Relaxed structures: Si

In pure Si, one Si atom in 32 was replaced by Cl, Fe or Co. All runs used one cell of 32 atoms, in which the atoms and the lattice relaxed.

Cl substituting for Si in Si (Fd-3m), 1 in 32, spin-polarized, relaxed in r2SCAN (VASP):
{"group": "R3m", "cell": {"a": 15.439, "c": 9.52}, "sites": [["Cl", "3a", 0, 0, 0.0531], ["Si", "3a", 0, 0, 0.2806], ["Si", "9b", 0.0001, 0.5, 0.9989], ["Si", "9b", 0.0837, 0.1673, 0.6622], ["Si", "9b", 0.0952, 0.1904, 0.9024], ["Si", "9b", 0.1667, 0.3334, 0.5796], ["Si", "9b", 0.1678, 0.0839, 0.5843], ["Si", "9b", 0.1701, 0.0851, 0.3372], ["Si", "18c", 0.0008, 0.2504, 0.249], ["Si", "18c", 0.0822, 0.4143, 0.6666]]}

Cl substituting for Si in Si (Fd-3m), 1 in 32, spin-polarized, relaxed in PBEsol (VASP):
{"group": "R3m", "cell": {"a": 15.414, "c": 9.483}, "sites": [["Cl", "3a", 0, 0, 0.7896], ["Si", "3a", 0, 0, 0.0266], ["Si", "9b", 0.0003, 0.5002, 0.9961], ["Si", "9b", 0.0833, 0.1666, 0.412], ["Si", "9b", 0.0942, 0.1885, 0.6543], ["Si", "9b", 0.1667, 0.3334, 0.0816], ["Si", "9b", 0.1674, 0.0837, 0.333], ["Si", "9b", 0.1701, 0.085, 0.085], ["Si", "18c", 0.0006, 0.2506, 0.9991], ["Si", "18c", 0.0824, 0.4139, 0.4171]]}

Fe substituting for Si in Si (Fd-3m), 1 in 32, relaxed in r2SCAN (VASP):
{"group": "I-43m", "cell": {"a": 10.845}, "sites": [["Fe", "2a", 0, 0, 0], ["Si", "6b", 0, 0, 0.5], ["Si", "8c", 0.1201, 0.1201, 0.8799], ["Si", "24g", 0.0006, 0.2488, 0.2488], ["Si", "24g", 0.125, 0.3744, 0.6256]]}

Fe substituting for Si in Si (Fd-3m), 1 in 32, relaxed in PBEsol (VASP):
{"group": "I-43m", "cell": {"a": 10.829}, "sites": [["Fe", "2a", 0, 0, 0], ["Si", "6b", 0, 0, 0.5], ["Si", "8c", 0.1189, 0.1189, 0.8811], ["Si", "24g", 0.0005, 0.2486, 0.2486], ["Si", "24g", 0.1251, 0.3744, 0.6256]]}

Co substituting for Si in Si (Fd-3m), 1 in 32, spin-polarized, relaxed in r2SCAN (VASP):
{"group": "I-43m", "cell": {"a": 10.845}, "sites": [["Co", "2a", 0, 0, 0], ["Si", "6b", 0, 0, 0.5], ["Si", "8c", 0.1202, 0.1202, 0.8798], ["Si", "24g", 0.0002, 0.2487, 0.2487], ["Si", "24g", 0.1252, 0.3746, 0.6254]]}

Co substituting for Si in Si (Fd-3m), 1 in 32, spin-polarized, relaxed in PBEsol (VASP):
{"group": "I-43m", "cell": {"a": 10.824}, "sites": [["Co", "2a", 0, 0, 0], ["Si", "6b", 0, 0, 0.5], ["Si", "8c", 0.1184, 0.1184, 0.8816], ["Si", "24g", 0, 0.2483, 0.2483], ["Si", "24g", 0.1253, 0.3744, 0.6256]]}
